Relaxed structures: Si2Ge2H

The hydrogen that caps both faces of a (010) film of SiGe was replaced by F, Cl or Br. The film has 20 atoms in its cell. They relaxed, at the in-plane lattice that an earlier step gave it.

A sheet of Si2Ge2H, relaxed in PBEsol (GPAW):
20
Lattice="3.9189 0 0 0 6.765 0 0 0 26.6194" pbc="T T F"
H 1.959 1.015 6.574
H 0 4.623 6.551
Si 1.959 1.08 8.082
Ge 0 4.56 8.113
Ge 0 2.227 8.82
Si 1.959 5.664 8.929
Ge 0 2.224 11.279
Si 1.959 5.665 11.297
Si 1.959 1.106 12.094
Ge 0 4.533 12.111
Ge 1.959 1.151 14.508
Si 0 4.489 14.525
Si 0 2.283 15.323
Ge 1.959 5.607 15.34
Si 0 2.282 17.69
Ge 1.959 5.61 17.799
Ge 1.959 1.177 18.507
Si 0 4.462 18.538
H 0 4.397 20.046
H 1.959 1.241 20.069

A sheet of Si2Ge2H, with F for the outermost H, relaxed in PBEsol (GPAW):
20
Lattice="3.9189 0 0 0 6.765 0 0 0 26.7999" pbc="T T F"
F 1.959 1.016 6.53
F 0 4.639 6.497
Si 1.959 1.078 8.148
Ge 0 4.547 8.261
Ge 0 2.203 8.892
Si 1.959 5.679 9.024
Ge 0 2.22 11.362
Si 1.959 5.672 11.392
Si 1.959 1.11 12.189
Ge 0 4.533 12.196
Ge 1.959 1.151 14.604
Si 0 4.492 14.611
Si 0 2.29 15.408
Ge 1.959 5.603 15.438
Si 0 2.296 17.775
Ge 1.959 5.585 17.908
Ge 1.959 1.164 18.539
Si 0 4.461 18.652
F 1.959 1.257 20.303
F 0 4.399 20.27

A sheet of Si2Ge2H, with Cl for the outermost H, relaxed in PBEsol (GPAW):
20
Lattice="3.9189 0 0 0 6.765 0 0 0 27.6991" pbc="T T F"
Cl 1.959 1.064 6.528
Cl 0 4.572 6.498
Si 1.959 1.093 8.586
Ge 0 4.542 8.671
Ge 0 2.208 9.366
Si 1.959 5.681 9.449
Ge 0 2.22 11.827
Si 1.959 5.673 11.826
Si 1.959 1.107 12.644
Ge 0 4.536 12.639
Ge 1.959 1.154 15.06
Si 0 4.489 15.055
Si 0 2.29 15.873
Ge 1.959 5.603 15.872
Si 0 2.299 18.25
Ge 1.959 5.591 18.333
Ge 1.959 1.16 19.028
Si 0 4.476 19.113
Cl 1.959 1.189 21.201
Cl 0 4.447 21.171

A sheet of Si2Ge2H, with Br for the outermost H, relaxed in PBEsol (GPAW):
20
Lattice="3.9189 0 0 0 6.765 0 0 0 28.0588" pbc="T T F"
Br 1.959 1.09 6.547
Br 0 4.538 6.516
Si 1.959 1.099 8.77
Ge 0 4.541 8.842
Ge 0 2.211 9.553
Si 1.959 5.682 9.62
Ge 0 2.221 12.012
Si 1.959 5.672 12.001
Si 1.959 1.106 12.825
Ge 0 4.537 12.818
Ge 1.959 1.155 15.241
Si 0 4.488 15.234
Ge 1.959 5.603 16.047
Si 0 2.29 16.058
Si 0 2.299 18.439
Ge 1.959 5.594 18.506
Ge 1.959 1.159 19.217
Si 0 4.481 19.289
Br 1.959 1.156 21.543
Br 0 4.472 21.512
